Relaxed structures: BAs

In BAs, every As atom was replaced by N or Sb. Each began in the structure of BAs, and the atoms and the lattice relaxed within its symmetry.

BSb (F-43m), relaxed in WC (SIESTA):
{"group": "F-43m", "cell": {"a": 5.264}, "sites": [["B", "4c", 0.25, 0.25, 0.25], ["Sb", "4a", 0, 0, 0]]}
